Crystal record: La4Ag3Zn (P4/mmm)

The starting structure is a calculated one from the Alexandria database (agm005941243).

r2SCAN: meta-GGA DFT (our DFT code), gave the structure
HSE06: hybrid DFT (our DFT code), relaxed for itself
PBEsol: plane-wave DFT (our DFT code), relaxed for itself
PET-OMAD-S: machine-learned potential, relaxed for itself

Computing times, on virtual CPUs of a shared AMD EPYC server
Method | k-points | One run
r2SCAN (our DFT code) | 9×9×3 | 64 s on 1 CPU
PBEsol (our DFT code) | 9×9×3 | 38 s on 1 CPU
revTPSS (VASP) | 9×9×3 | not given
HSE06 (our DFT code) | 7×7×3 | 45 s on 6 CPUs
PET-OMAD-S | n/a | under 1 s on 1 CPU
One run is the wall time to compute the 8-atom cell from scratch, at fixed geometry with those k-points, plus any analysis of its bands, orbitals and charges, which differs between methods.

HSE06 tends to make a metal's bands too wide and its moments too large, so a GGA is often nearer to measurement. The density of states is a broadened average over interpolated bands, and can be 20% or more from the value at the Fermi level itself. The k-mesh alone can make changes of about 3% in the density of states, so its trend here is hardly resolved.

Property | Method and value
Formation energy (eV/atom) | r2SCAN gives −0.285, HSE06 gives −0.287, PBEsol gives −0.241, PET-OMAD-S gives −0.346
Volume per atom (Å³) | r2SCAN gives 27.42, HSE06 gives 28.04, PBEsol gives 26.07, PET-OMAD-S gives 26.10
Bulk modulus (GPa) | HSE06 gives 50, PBEsol gives 56, PET-OMAD-S gives 52
Density of states at E_F (states/eV per atom) | r2SCAN gives 0.87, HSE06 gives 0.84, PBEsol gives 1.02
Shear modulus (GPa) | PBEsol gives 16, PET-OMAD-S gives 11
Debye temperature from elasticity (K) | PBEsol gives 167, PET-OMAD-S gives 140

It has no band gap in r2SCAN, and the states at the Fermi level are mainly La d. It has none in HSE06 either. PBEsol in the program GPAW has no result, as it didn't converge within the allowed steps.

At 0 K, r2SCAN finds no imaginary vibration at the zone centre, though PET-OMAD-S finds it unstable, with imaginary vibration in a supercell of 32 atoms (down to 32i cm⁻¹).

Tetragonal, P4/mmm (No. 123), with a = 3.810 Å, c = 15.109 Å
Zn 1d (1/2, 1/2, 1/2)
Ag 1c (1/2, 1/2, 0), 2h (1/2, 1/2, 0.2520)
La 2g (0, 0, 0.1266), 2g (0, 0, 0.3806)